Relaxed structures: NbRu5CoAl5

Hydrostatic pressure was applied to NbRu5CoAl5. The atoms and the lattice relaxed at each pressure.

NbRu5CoAl5 (I-4m2), relaxed in HSE06:
{"group": "I-4m2", "cell": {"a": 4.224, "c": 17.85}, "sites": [["Al", "2a", 0, 0, 0], ["Al", "4e", 0, 0, 0.1689], ["Al", "4e", 0, 0, 0.3296], ["Co", "2c", 0, 0.5, 0.25], ["Nb", "2b", 0, 0, 0.5], ["Ru", "2d", 0, 0.5, 0.75], ["Ru", "4f", 0, 0.5, 0.088], ["Ru", "4f", 0, 0.5, 0.5861]]}

NbRu5CoAl5 (I-4m2), relaxed in HSE12s:
{"group": "I-4m2", "cell": {"a": 4.212, "c": 17.817}, "sites": [["Al", "2a", 0, 0, 0], ["Al", "4e", 0, 0, 0.1685], ["Al", "4e", 0, 0, 0.3298], ["Co", "2c", 0, 0.5, 0.25], ["Nb", "2b", 0, 0, 0.5], ["Ru", "2d", 0, 0.5, 0.75], ["Ru", "4f", 0, 0.5, 0.0881], ["Ru", "4f", 0, 0.5, 0.586]]}

NbRu5CoAl5 (I-4m2), at 3 GPa, relaxed in r2SCAN:
{"group": "I-4m2", "cell": {"a": 4.219, "c": 17.855}, "sites": [["Al", "2a", 0, 0, 0], ["Al", "4e", 0, 0, 0.1696], ["Al", "4e", 0, 0, 0.329], ["Co", "2c", 0, 0.5, 0.25], ["Nb", "2b", 0, 0, 0.5], ["Ru", "2d", 0, 0.5, 0.75], ["Ru", "4f", 0, 0.5, 0.0883], ["Ru", "4f", 0, 0.5, 0.5866]]}

NbRu5CoAl5 (I-4m2), at 3 GPa, relaxed in PBEsol:
{"group": "I-4m2", "cell": {"a": 4.207, "c": 17.807}, "sites": [["Al", "2a", 0, 0, 0], ["Al", "4e", 0, 0, 0.1696], ["Al", "4e", 0, 0, 0.3292], ["Co", "2c", 0, 0.5, 0.25], ["Nb", "2b", 0, 0, 0.5], ["Ru", "2d", 0, 0.5, 0.75], ["Ru", "4f", 0, 0.5, 0.088], ["Ru", "4f", 0, 0.5, 0.5867]]}

NbRu5CoAl5 (I-4m2), at 3 GPa, relaxed in r2SCAN+rVV10:
{"group": "I-4m2", "cell": {"a": 4.211, "c": 17.823}, "sites": [["Al", "2a", 0, 0, 0], ["Al", "4e", 0, 0, 0.1696], ["Al", "4e", 0, 0, 0.329], ["Co", "2c", 0, 0.5, 0.25], ["Nb", "2b", 0, 0, 0.5], ["Ru", "2d", 0, 0.5, 0.75], ["Ru", "4f", 0, 0.5, 0.0883], ["Ru", "4f", 0, 0.5, 0.5866]]}

NbRu5CoAl5 (I-4m2), at 3 GPa, relaxed in HSE06:
{"group": "I-4m2", "cell": {"a": 4.205, "c": 17.775}, "sites": [["Al", "2a", 0, 0, 0], ["Al", "4e", 0, 0, 0.1691], ["Al", "4e", 0, 0, 0.3294], ["Co", "2c", 0, 0.5, 0.25], ["Nb", "2b", 0, 0, 0.5], ["Ru", "2d", 0, 0.5, 0.75], ["Ru", "4f", 0, 0.5, 0.0881], ["Ru", "4f", 0, 0.5, 0.5862]]}

NbRu5CoAl5 (I-4m2), at 3 GPa, relaxed in HSE12s:
{"group": "I-4m2", "cell": {"a": 4.194, "c": 17.744}, "sites": [["Al", "2a", 0, 0, 0], ["Al", "4e", 0, 0, 0.1687], ["Al", "4e", 0, 0, 0.3297], ["Co", "2c", 0, 0.5, 0.25], ["Nb", "2b", 0, 0, 0.5], ["Ru", "2d", 0, 0.5, 0.75], ["Ru", "4f", 0, 0.5, 0.0882], ["Ru", "4f", 0, 0.5, 0.5861]]}

NbRu5CoAl5 (I-4m2), at 6 GPa, relaxed in r2SCAN:
{"group": "I-4m2", "cell": {"a": 4.202, "c": 17.784}, "sites": [["Al", "2a", 0, 0, 0], ["Al", "4e", 0, 0, 0.1697], ["Al", "4e", 0, 0, 0.3289], ["Co", "2c", 0, 0.5, 0.25], ["Nb", "2b", 0, 0, 0.5], ["Ru", "2d", 0, 0.5, 0.75], ["Ru", "4f", 0, 0.5, 0.0884], ["Ru", "4f", 0, 0.5, 0.5867]]}

NbRu5CoAl5 (I-4m2), at 6 GPa, relaxed in PBEsol:
{"group": "I-4m2", "cell": {"a": 4.189, "c": 17.736}, "sites": [["Al", "2a", 0, 0, 0], ["Al", "4e", 0, 0, 0.1697], ["Al", "4e", 0, 0, 0.3291], ["Co", "2c", 0, 0.5, 0.25], ["Nb", "2b", 0, 0, 0.5], ["Ru", "2d", 0, 0.5, 0.75], ["Ru", "4f", 0, 0.5, 0.0881], ["Ru", "4f", 0, 0.5, 0.5867]]}

NbRu5CoAl5 (I-4m2), at 6 GPa, relaxed in r2SCAN+rVV10:
{"group": "I-4m2", "cell": {"a": 4.194, "c": 17.753}, "sites": [["Al", "2a", 0, 0, 0], ["Al", "4e", 0, 0, 0.1697], ["Al", "4e", 0, 0, 0.3289], ["Co", "2c", 0, 0.5, 0.25], ["Nb", "2b", 0, 0, 0.5], ["Ru", "2d", 0, 0.5, 0.75], ["Ru", "4f", 0, 0.5, 0.0884], ["Ru", "4f", 0, 0.5, 0.5867]]}

NbRu5CoAl5 (I-4m2), at 6 GPa, relaxed in HSE06:
{"group": "I-4m2", "cell": {"a": 4.188, "c": 17.705}, "sites": [["Al", "2a", 0, 0, 0], ["Al", "4e", 0, 0, 0.1692], ["Al", "4e", 0, 0, 0.3293], ["Co", "2c", 0, 0.5, 0.25], ["Nb", "2b", 0, 0, 0.5], ["Ru", "2d", 0, 0.5, 0.75], ["Ru", "4f", 0, 0.5, 0.0882], ["Ru", "4f", 0, 0.5, 0.5863]]}

NbRu5CoAl5 (I-4m2), at 6 GPa, relaxed in HSE12s:
{"group": "I-4m2", "cell": {"a": 4.177, "c": 17.674}, "sites": [["Al", "2a", 0, 0, 0], ["Al", "4e", 0, 0, 0.1689], ["Al", "4e", 0, 0, 0.3295], ["Co", "2c", 0, 0.5, 0.25], ["Nb", "2b", 0, 0, 0.5], ["Ru", "2d", 0, 0.5, 0.75], ["Ru", "4f", 0, 0.5, 0.0883], ["Ru", "4f", 0, 0.5, 0.5862]]}

NbRu5CoAl5 (I-4m2), at 9 GPa, relaxed in r2SCAN:
{"group": "I-4m2", "cell": {"a": 4.185, "c": 17.717}, "sites": [["Al", "2a", 0, 0, 0], ["Al", "4e", 0, 0, 0.1698], ["Al", "4e", 0, 0, 0.3288], ["Co", "2c", 0, 0.5, 0.25], ["Nb", "2b", 0, 0, 0.5], ["Ru", "2d", 0, 0.5, 0.75], ["Ru", "4f", 0, 0.5, 0.0885], ["Ru", "4f", 0, 0.5, 0.5868]]}

NbRu5CoAl5 (I-4m2), at 9 GPa, relaxed in PBEsol:
{"group": "I-4m2", "cell": {"a": 4.172, "c": 17.669}, "sites": [["Al", "2a", 0, 0, 0], ["Al", "4e", 0, 0, 0.1698], ["Al", "4e", 0, 0, 0.329], ["Co", "2c", 0, 0.5, 0.25], ["Nb", "2b", 0, 0, 0.5], ["Ru", "2d", 0, 0.5, 0.75], ["Ru", "4f", 0, 0.5, 0.0882], ["Ru", "4f", 0, 0.5, 0.5868]]}

NbRu5CoAl5 (I-4m2), at 9 GPa, relaxed in r2SCAN+rVV10:
{"group": "I-4m2", "cell": {"a": 4.177, "c": 17.687}, "sites": [["Al", "2a", 0, 0, 0], ["Al", "4e", 0, 0, 0.1698], ["Al", "4e", 0, 0, 0.3288], ["Co", "2c", 0, 0.5, 0.25], ["Nb", "2b", 0, 0, 0.5], ["Ru", "2d", 0, 0.5, 0.75], ["Ru", "4f", 0, 0.5, 0.0885], ["Ru", "4f", 0, 0.5, 0.5867]]}

NbRu5CoAl5 (I-4m2), at 9 GPa, relaxed in HSE06:
{"group": "I-4m2", "cell": {"a": 4.172, "c": 17.638}, "sites": [["Al", "2a", 0, 0, 0], ["Al", "4e", 0, 0, 0.1694], ["Al", "4e", 0, 0, 0.3292], ["Co", "2c", 0, 0.5, 0.25], ["Nb", "2b", 0, 0, 0.5], ["Ru", "2d", 0, 0.5, 0.75], ["Ru", "4f", 0, 0.5, 0.0883], ["Ru", "4f", 0, 0.5, 0.5864]]}

NbRu5CoAl5 (I-4m2), at 9 GPa, relaxed in HSE12s:
{"group": "I-4m2", "cell": {"a": 4.161, "c": 17.608}, "sites": [["Al", "2a", 0, 0, 0], ["Al", "4e", 0, 0, 0.169], ["Al", "4e", 0, 0, 0.3294], ["Co", "2c", 0, 0.5, 0.25], ["Nb", "2b", 0, 0, 0.5], ["Ru", "2d", 0, 0.5, 0.75], ["Ru", "4f", 0, 0.5, 0.0884], ["Ru", "4f", 0, 0.5, 0.5863]]}

NbRu5CoAl5 (I-4m2), at 12 GPa, relaxed in r2SCAN:
{"group": "I-4m2", "cell": {"a": 4.169, "c": 17.653}, "sites": [["Al", "2a", 0, 0, 0], ["Al", "4e", 0, 0, 0.1699], ["Al", "4e", 0, 0, 0.3287], ["Co", "2c", 0, 0.5, 0.25], ["Nb", "2b", 0, 0, 0.5], ["Ru", "2d", 0, 0.5, 0.75], ["Ru", "4f", 0, 0.5, 0.0885], ["Ru", "4f", 0, 0.5, 0.5868]]}

NbRu5CoAl5 (I-4m2), at 12 GPa, relaxed in PBEsol:
{"group": "I-4m2", "cell": {"a": 4.156, "c": 17.606}, "sites": [["Al", "2a", 0, 0, 0], ["Al", "4e", 0, 0, 0.1699], ["Al", "4e", 0, 0, 0.3289], ["Co", "2c", 0, 0.5, 0.25], ["Nb", "2b", 0, 0, 0.5], ["Ru", "2d", 0, 0.5, 0.75], ["Ru", "4f", 0, 0.5, 0.0883], ["Ru", "4f", 0, 0.5, 0.5868]]}

NbRu5CoAl5 (I-4m2), at 12 GPa, relaxed in r2SCAN+rVV10:
{"group": "I-4m2", "cell": {"a": 4.162, "c": 17.624}, "sites": [["Al", "2a", 0, 0, 0], ["Al", "4e", 0, 0, 0.1699], ["Al", "4e", 0, 0, 0.3287], ["Co", "2c", 0, 0.5, 0.25], ["Nb", "2b", 0, 0, 0.5], ["Ru", "2d", 0, 0.5, 0.75], ["Ru", "4f", 0, 0.5, 0.0885], ["Ru", "4f", 0, 0.5, 0.5868]]}

NbRu5CoAl5 (I-4m2), at 12 GPa, relaxed in HSE06:
{"group": "I-4m2", "cell": {"a": 4.157, "c": 17.574}, "sites": [["Al", "2a", 0, 0, 0], ["Al", "4e", 0, 0, 0.1695], ["Al", "4e", 0, 0, 0.3291], ["Co", "2c", 0, 0.5, 0.25], ["Nb", "2b", 0, 0, 0.5], ["Ru", "2d", 0, 0.5, 0.75], ["Ru", "4f", 0, 0.5, 0.0884], ["Ru", "4f", 0, 0.5, 0.5864]]}

NbRu5CoAl5 (I-4m2), at 12 GPa, relaxed in HSE12s:
{"group": "I-4m2", "cell": {"a": 4.146, "c": 17.545}, "sites": [["Al", "2a", 0, 0, 0], ["Al", "4e", 0, 0, 0.1692], ["Al", "4e", 0, 0, 0.3292], ["Co", "2c", 0, 0.5, 0.25], ["Nb", "2b", 0, 0, 0.5], ["Ru", "2d", 0, 0.5, 0.75], ["Ru", "4f", 0, 0.5, 0.0884], ["Ru", "4f", 0, 0.5, 0.5863]]}
